Relaxed structures: HgZn5S5Se

In HgZn5S5Se, one S atom in 20 (site 5 of 5) was replaced by P, Cl or Te. All runs used one cell of 48 atoms, in which the atoms and the lattice relaxed.

HgZn5S5Se (P3m1), relaxed in r2SCAN:
{"group": "P3m1", "cell": {"a": 3.888, "c": 19.323}, "sites": [["Hg", "1b", "1/3", "2/3", 0.4937], ["S", "1b", "1/3", "2/3", 0.0442], ["S", "1b", "1/3", "2/3", 0.3633], ["S", "1b", "1/3", "2/3", 0.7116], ["S", "1c", "2/3", "1/3", 0.204], ["S", "1c", "2/3", "1/3", 0.5531], ["Se", "1c", "2/3", "1/3", 0.879], ["Zn", "1b", "1/3", "2/3", 0.1651], ["Zn", "1b", "1/3", "2/3", 0.832], ["Zn", "1c", "2/3", "1/3", 0.0057], ["Zn", "1c", "2/3", "1/3", 0.325], ["Zn", "1c", "2/3", "1/3", 0.6733]]}

HgZn5S5Se (P3m1), relaxed in r2SCAN+D3(BJ):
{"group": "P3m1", "cell": {"a": 3.865, "c": 19.239}, "sites": [["Hg", "1c", "2/3", "1/3", 0.4934], ["S", "1b", "1/3", "2/3", 0.204], ["S", "1b", "1/3", "2/3", 0.5533], ["S", "1c", "2/3", "1/3", 0.0443], ["S", "1c", "2/3", "1/3", 0.3632], ["S", "1c", "2/3", "1/3", 0.7117], ["Se", "1b", "1/3", "2/3", 0.8791], ["Zn", "1b", "1/3", "2/3", 0.0058], ["Zn", "1b", "1/3", "2/3", 0.3249], ["Zn", "1b", "1/3", "2/3", 0.6735], ["Zn", "1c", "2/3", "1/3", 0.1651], ["Zn", "1c", "2/3", "1/3", 0.832]]}

P substituting for S (site 5 of 5) in HgZn5S5Se (P3m1), 1 in 20, relaxed in r2SCAN:
{"group": "P3m1", "cell": {"a": 7.759, "c": 19.408}, "sites": [["Hg", "1a", 0, 0, 0.5076], ["Hg", "3d", 0.5001, 0.0002, 0.5069], ["P", "1a", 0, 0, 0.9553], ["S", "1a", 0, 0, 0.2881], ["S", "1a", 0, 0, 0.6364], ["S", "1b", "1/3", "2/3", 0.4469], ["S", "1b", "1/3", "2/3", 0.7962], ["S", "3d", 0.0004, 0.5002, 0.2888], ["S", "3d", 0.0006, 0.5003, 0.6359], ["S", "3d", 0.3328, 0.1664, 0.4466], ["S", "3d", 0.3343, 0.1672, 0.7945], ["S", "3d", 0.5008, 0.0016, 0.9559], ["Se", "1b", "1/3", "2/3", 0.1203], ["Se", "3d", 0.3356, 0.1678, 0.1214], ["Zn", "1a", 0, 0, 0.1678], ["Zn", "1a", 0, 0, 0.8373], ["Zn", "1b", "1/3", "2/3", 0.3273], ["Zn", "1b", "1/3", "2/3", 0.676], ["Zn", "1b", "1/3", "2/3", 0.9921], ["Zn", "3d", 0.0013, 0.5007, 0.169], ["Zn", "3d", 0.3267, 0.1633, 0.9935], ["Zn", "3d", 0.3329, 0.1664, 0.3269], ["Zn", "3d", 0.3344, 0.1672, 0.6752], ["Zn", "3d", 0.501, 0.0021, 0.8349]]}

P substituting for S (site 5 of 5) in HgZn5S5Se (P3m1), 1 in 20, relaxed in PBEsol:
{"group": "P3m1", "cell": {"a": 7.709, "c": 19.27}, "sites": [["Hg", "1a", 0, 0, 0.5076], ["Hg", "3d", 0.5001, 0.0003, 0.5068], ["P", "1a", 0, 0, 0.9552], ["S", "1a", 0, 0, 0.2883], ["S", "1a", 0, 0, 0.6361], ["S", "1b", "1/3", "2/3", 0.4474], ["S", "1b", "1/3", "2/3", 0.7961], ["S", "3d", 0.0004, 0.5002, 0.2893], ["S", "3d", 0.0007, 0.5003, 0.6356], ["S", "3d", 0.3327, 0.1663, 0.4472], ["S", "3d", 0.3342, 0.1671, 0.7944], ["S", "3d", 0.5009, 0.0017, 0.9558], ["Se", "1b", "1/3", "2/3", 0.1203], ["Se", "3d", 0.3358, 0.1679, 0.1212], ["Zn", "1a", 0, 0, 0.1679], ["Zn", "1a", 0, 0, 0.8369], ["Zn", "1b", "1/3", "2/3", 0.3277], ["Zn", "1b", "1/3", "2/3", 0.6757], ["Zn", "1b", "1/3", "2/3", 0.9919], ["Zn", "3d", 0.0013, 0.5006, 0.1694], ["Zn", "3d", 0.3271, 0.1636, 0.9933], ["Zn", "3d", 0.3328, 0.1664, 0.3272], ["Zn", "3d", 0.3346, 0.1673, 0.6749], ["Zn", "3d", 0.501, 0.002, 0.8347]]}

P substituting for S (site 5 of 5) in HgZn5S5Se (P3m1), 1 in 20, relaxed in r2SCAN+D3(BJ):
{"group": "P3m1", "cell": {"a": 7.713, "c": 19.323}, "sites": [["Hg", "1a", 0, 0, 0.5079], ["Hg", "3d", 0.5001, 0.0003, 0.5072], ["P", "1a", 0, 0, 0.9553], ["S", "1a", 0, 0, 0.2879], ["S", "1a", 0, 0, 0.6365], ["S", "1b", "1/3", "2/3", 0.4467], ["S", "1b", "1/3", "2/3", 0.7963], ["S", "3d", 0.0005, 0.5002, 0.2887], ["S", "3d", 0.0007, 0.5003, 0.636], ["S", "3d", 0.3328, 0.1664, 0.4464], ["S", "3d", 0.3342, 0.1671, 0.7946], ["S", "3d", 0.5009, 0.0017, 0.9559], ["Se", "1b", "1/3", "2/3", 0.1201], ["Se", "3d", 0.3357, 0.1679, 0.1212], ["Zn", "1a", 0, 0, 0.1677], ["Zn", "1a", 0, 0, 0.8373], ["Zn", "1b", "1/3", "2/3", 0.3273], ["Zn", "1b", "1/3", "2/3", 0.6762], ["Zn", "1b", "1/3", "2/3", 0.9921], ["Zn", "3d", 0.0014, 0.5007, 0.169], ["Zn", "3d", 0.3269, 0.1635, 0.9936], ["Zn", "3d", 0.3329, 0.1664, 0.3267], ["Zn", "3d", 0.3344, 0.1672, 0.6753], ["Zn", "3d", 0.501, 0.0021, 0.835]]}

Cl substituting for S (site 5 of 5) in HgZn5S5Se (P3m1), 1 in 20, relaxed in r2SCAN:
{"group": "P3m1", "cell": {"a": 7.808, "c": 19.447}, "sites": [["Cl", "1a", 0, 0, 0.9554], ["Hg", "1a", 0, 0, 0.5064], ["Hg", "3d", 0.5001, 0.0003, 0.5054], ["S", "1a", 0, 0, 0.2874], ["S", "1a", 0, 0, 0.6387], ["S", "1b", "1/3", "2/3", 0.4464], ["S", "1b", "1/3", "2/3", 0.7962], ["S", "3d", 0.0001, 0.5001, 0.6375], ["S", "3d", 0.003, 0.5015, 0.9552], ["S", "3d", 0.3327, 0.1663, 0.4463], ["S", "3d", 0.3356, 0.1678, 0.7967], ["S", "3d", 0.5, 0.0001, 0.2882], ["Se", "1b", "1/3", "2/3", 0.1221], ["Se", "3d", 0.3336, 0.1668, 0.1215], ["Zn", "1a", 0, 0, 0.169], ["Zn", "1a", 0, 0, 0.8207], ["Zn", "1b", "1/3", "2/3", 0.3278], ["Zn", "1b", "1/3", "2/3", 0.6735], ["Zn", "1b", "1/3", "2/3", 0.9976], ["Zn", "3d", 0.0005, 0.5003, 0.1699], ["Zn", "3d", 0.0024, 0.5012, 0.8334], ["Zn", "3d", 0.3332, 0.1666, 0.3277], ["Zn", "3d", 0.335, 0.1675, 0.6733], ["Zn", "3d", 0.3598, 0.1799, 0.9979]]}

Cl substituting for S (site 5 of 5) in HgZn5S5Se (P3m1), 1 in 20, relaxed in PBEsol:
{"group": "P3m1", "cell": {"a": 7.762, "c": 19.284}, "sites": [["Cl", "1a", 0, 0, 0.955], ["Hg", "1a", 0, 0, 0.5064], ["Hg", "3d", 0.5001, 0.0002, 0.5054], ["S", "1a", 0, 0, 0.2883], ["S", "1a", 0, 0, 0.6377], ["S", "1b", "1/3", "2/3", 0.4473], ["S", "1b", "1/3", "2/3", 0.7955], ["S", "3d", 0.0001, 0.5, 0.6367], ["S", "3d", 0.0034, 0.5017, 0.9549], ["S", "3d", 0.3326, 0.1663, 0.4473], ["S", "3d", 0.3357, 0.1678, 0.7962], ["S", "3d", 0.5, 0.0001, 0.2891], ["Se", "1b", "1/3", "2/3", 0.1224], ["Se", "3d", 0.3336, 0.1668, 0.1218], ["Zn", "1a", 0, 0, 0.1693], ["Zn", "1a", 0, 0, 0.8215], ["Zn", "1b", "1/3", "2/3", 0.328], ["Zn", "1b", "1/3", "2/3", 0.673], ["Zn", "1b", "1/3", "2/3", 0.9972], ["Zn", "3d", 0.0003, 0.5002, 0.1702], ["Zn", "3d", 0.0023, 0.5012, 0.8329], ["Zn", "3d", 0.3331, 0.1665, 0.328], ["Zn", "3d", 0.3348, 0.1674, 0.673], ["Zn", "3d", 0.3588, 0.1794, 0.9973]]}

Cl substituting for S (site 5 of 5) in HgZn5S5Se (P3m1), 1 in 20, relaxed in r2SCAN+D3(BJ):
{"group": "P3m1", "cell": {"a": 7.761, "c": 19.362}, "sites": [["Cl", "1a", 0, 0, 0.9551], ["Hg", "1a", 0, 0, 0.5069], ["Hg", "3d", 0.5001, 0.0002, 0.5058], ["S", "1a", 0, 0, 0.2873], ["S", "1a", 0, 0, 0.6388], ["S", "1b", "1/3", "2/3", 0.4462], ["S", "1b", "1/3", "2/3", 0.7961], ["S", "3d", 0.0001, 0.5, 0.6376], ["S", "3d", 0.0033, 0.5016, 0.955], ["S", "3d", 0.3326, 0.1663, 0.4461], ["S", "3d", 0.3357, 0.1678, 0.7968], ["S", "3d", 0.5001, 0.0001, 0.2881], ["Se", "1b", "1/3", "2/3", 0.122], ["Se", "3d", 0.3335, 0.1667, 0.1212], ["Zn", "1a", 0, 0, 0.169], ["Zn", "1a", 0, 0, 0.8214], ["Zn", "1b", "1/3", "2/3", 0.3276], ["Zn", "1b", "1/3", "2/3", 0.6735], ["Zn", "1b", "1/3", "2/3", 0.9975], ["Zn", "3d", 0.0004, 0.5002, 0.1699], ["Zn", "3d", 0.0024, 0.5012, 0.8334], ["Zn", "3d", 0.3331, 0.1666, 0.3276], ["Zn", "3d", 0.335, 0.1675, 0.6736], ["Zn", "3d", 0.3591, 0.1795, 0.9976]]}

Te substituting for S (site 5 of 5) in HgZn5S5Se (P3m1), 1 in 20, relaxed in r2SCAN:
{"group": "P3m1", "cell": {"a": 7.823, "c": 19.416}, "sites": [["Hg", "1a", 0, 0, 0.5067], ["Hg", "3d", 0.5002, 0.0005, 0.5047], ["S", "1a", 0, 0, 0.2883], ["S", "1a", 0, 0, 0.6364], ["S", "1b", "1/3", "2/3", 0.4475], ["S", "1b", "1/3", "2/3", 0.7959], ["S", "3d", 0.0004, 0.5002, 0.9556], ["S", "3d", 0.0007, 0.5003, 0.2906], ["S", "3d", 0.0015, 0.5008, 0.6348], ["S", "3d", 0.3318, 0.1659, 0.4472], ["S", "3d", 0.3383, 0.1691, 0.7924], ["Se", "1b", "1/3", "2/3", 0.1224], ["Se", "3d", 0.3373, 0.1687, 0.1246], ["Te", "1a", 0, 0, 0.955], ["Zn", "1a", 0, 0, 0.1675], ["Zn", "1a", 0, 0, 0.8226], ["Zn", "1b", "1/3", "2/3", 0.3281], ["Zn", "1b", "1/3", "2/3", 0.6745], ["Zn", "1b", "1/3", "2/3", 0.9955], ["Zn", "3d", 0.0018, 0.5009, 0.1709], ["Zn", "3d", 0.3321, 0.166, 0.3273], ["Zn", "3d", 0.3368, 0.1684, 0.6722], ["Zn", "3d", 0.3567, 0.1783, 0.9988], ["Zn", "3d", 0.5005, 0.001, 0.8341]]}

Te substituting for S (site 5 of 5) in HgZn5S5Se (P3m1), 1 in 20, relaxed in PBEsol:
{"group": "P3m1", "cell": {"a": 7.773, "c": 19.276}, "sites": [["Hg", "1a", 0, 0, 0.5067], ["Hg", "3d", 0.5003, 0.0006, 0.5046], ["S", "1a", 0, 0, 0.2885], ["S", "1a", 0, 0, 0.6362], ["S", "1b", "1/3", "2/3", 0.4481], ["S", "1b", "1/3", "2/3", 0.7956], ["S", "3d", 0.0006, 0.5003, 0.2911], ["S", "3d", 0.0008, 0.5004, 0.9555], ["S", "3d", 0.0016, 0.5008, 0.6345], ["S", "3d", 0.3317, 0.1658, 0.4477], ["S", "3d", 0.3384, 0.1692, 0.7923], ["Se", "1b", "1/3", "2/3", 0.1225], ["Se", "3d", 0.3375, 0.1688, 0.1246], ["Te", "1a", 0, 0, 0.9549], ["Zn", "1a", 0, 0, 0.1675], ["Zn", "1a", 0, 0, 0.8222], ["Zn", "1b", "1/3", "2/3", 0.3284], ["Zn", "1b", "1/3", "2/3", 0.6741], ["Zn", "1b", "1/3", "2/3", 0.9954], ["Zn", "3d", 0.0018, 0.5009, 0.1713], ["Zn", "3d", 0.3319, 0.1659, 0.3276], ["Zn", "3d", 0.3368, 0.1684, 0.6718], ["Zn", "3d", 0.3572, 0.1786, 0.9986], ["Zn", "3d", 0.5004, 0.0009, 0.8338]]}

Te substituting for S (site 5 of 5) in HgZn5S5Se (P3m1), 1 in 20, relaxed in r2SCAN+D3(BJ):
{"group": "P3m1", "cell": {"a": 7.777, "c": 19.329}, "sites": [["Hg", "1a", 0, 0, 0.5071], ["Hg", "3d", 0.5003, 0.0006, 0.505], ["S", "1a", 0, 0, 0.2882], ["S", "1a", 0, 0, 0.6366], ["S", "1b", "1/3", "2/3", 0.4474], ["S", "1b", "1/3", "2/3", 0.7959], ["S", "3d", 0.0006, 0.5003, 0.9555], ["S", "3d", 0.0007, 0.5003, 0.2905], ["S", "3d", 0.0016, 0.5008, 0.6349], ["S", "3d", 0.3317, 0.1658, 0.447], ["S", "3d", 0.3384, 0.1692, 0.7924], ["Se", "1b", "1/3", "2/3", 0.1222], ["Se", "3d", 0.3374, 0.1687, 0.1245], ["Te", "1a", 0, 0, 0.9549], ["Zn", "1a", 0, 0, 0.1674], ["Zn", "1a", 0, 0, 0.8225], ["Zn", "1b", "1/3", "2/3", 0.328], ["Zn", "1b", "1/3", "2/3", 0.6747], ["Zn", "1b", "1/3", "2/3", 0.9954], ["Zn", "3d", 0.002, 0.501, 0.171], ["Zn", "3d", 0.332, 0.166, 0.3271], ["Zn", "3d", 0.3368, 0.1684, 0.6722], ["Zn", "3d", 0.3569, 0.1785, 0.9988], ["Zn", "3d", 0.5005, 0.001, 0.8342]]}
